Relaxed structures: InP

Biaxial strain was applied to InP in the (10-10) plane. Positive strain is tensile. The atoms and the rest of the lattice relaxed, so that the only stress is the imposed one.

InP (P63mc), -0.8% biaxial strain in the (10-10) plane, relaxed in HSE06 (VASP):
{"group": "Cmc2_1", "cell": {"a": 4.132, "b": 7.255, "c": 6.777}, "sites": [["In", "4a", 0, 0.3332, 0.0009], ["P", "4a", 0, 0.3352, 0.625]]}

InP (P63mc), -0.8% biaxial strain in the (10-10) plane, relaxed in PBEsol (ABINIT):
{"group": "Cmc2_1", "cell": {"a": 4.116, "b": 7.232, "c": 6.758}, "sites": [["In", "4a", 0, 0.3329, 0.0008], ["P", "4a", 0, 0.3356, 0.6251]]}

InP (P63mc), -0.8% biaxial strain in the (10-10) plane, relaxed in r2SCAN (VASP):
{"group": "Cmc2_1", "cell": {"a": 4.135, "b": 7.26, "c": 6.789}, "sites": [["In", "4a", 0, 0.333, 0.0008], ["P", "4a", 0, 0.3353, 0.6251]]}

InP (P63mc), -1.6% biaxial strain in the (10-10) plane, relaxed in HSE06 (VASP):
{"group": "Cmc2_1", "cell": {"a": 4.099, "b": 7.299, "c": 6.722}, "sites": [["In", "4a", 0, 0.3329, 0.0015], ["P", "4a", 0, 0.3372, 0.6244]]}

InP (P63mc), -1.6% biaxial strain in the (10-10) plane, relaxed in PBEsol (ABINIT):
{"group": "Cmc2_1", "cell": {"a": 4.083, "b": 7.278, "c": 6.703}, "sites": [["In", "4a", 0, 0.3324, 0.0015], ["P", "4a", 0, 0.3379, 0.6244]]}

InP (P63mc), -1.6% biaxial strain in the (10-10) plane, relaxed in r2SCAN (VASP):
{"group": "Cmc2_1", "cell": {"a": 4.102, "b": 7.304, "c": 6.734}, "sites": [["In", "4a", 0, 0.3327, 0.0014], ["P", "4a", 0, 0.3374, 0.6245]]}

InP (P63mc), -2.4% biaxial strain in the (10-10) plane, relaxed in HSE06 (VASP):
{"group": "Cmc2_1", "cell": {"a": 4.066, "b": 7.345, "c": 6.668}, "sites": [["In", "4a", 0, 0.3325, 0.0022], ["P", "4a", 0, 0.3393, 0.6237]]}

InP (P63mc), -2.4% biaxial strain in the (10-10) plane, relaxed in PBEsol (ABINIT):
{"group": "Cmc2_1", "cell": {"a": 4.05, "b": 7.326, "c": 6.649}, "sites": [["In", "4a", 0, 0.3318, 0.0022], ["P", "4a", 0, 0.3403, 0.6237]]}

InP (P63mc), -2.4% biaxial strain in the (10-10) plane, relaxed in r2SCAN (VASP):
{"group": "Cmc2_1", "cell": {"a": 4.068, "b": 7.35, "c": 6.679}, "sites": [["In", "4a", 0, 0.3322, 0.0021], ["P", "4a", 0, 0.3396, 0.6238]]}

InP (P63mc), -2.4% biaxial strain in the (10-10) plane, other dimensions held, relaxed in HSE06 (VASP):
{"group": "Cmc2_1", "cell": {"a": 4.066, "b": 7.215, "c": 6.668}, "sites": [["In", "4a", 0, 0.3327, 0.0014], ["P", "4a", 0, 0.3371, 0.6245]]}

InP (P63mc), -2.4% biaxial strain in the (10-10) plane, other dimensions held, relaxed in PBEsol (ABINIT):
{"group": "Cmc2_1", "cell": {"a": 4.05, "b": 7.186, "c": 6.649}, "sites": [["In", "4a", 0, 0.3332, 0.0013], ["P", "4a", 0, 0.3368, 0.6246]]}

InP (P63mc), -2.4% biaxial strain in the (10-10) plane, other dimensions held, relaxed in r2SCAN (VASP):
{"group": "Cmc2_1", "cell": {"a": 4.068, "b": 7.22, "c": 6.679}, "sites": [["In", "4a", 0, 0.3326, 0.0012], ["P", "4a", 0, 0.3372, 0.6247]]}
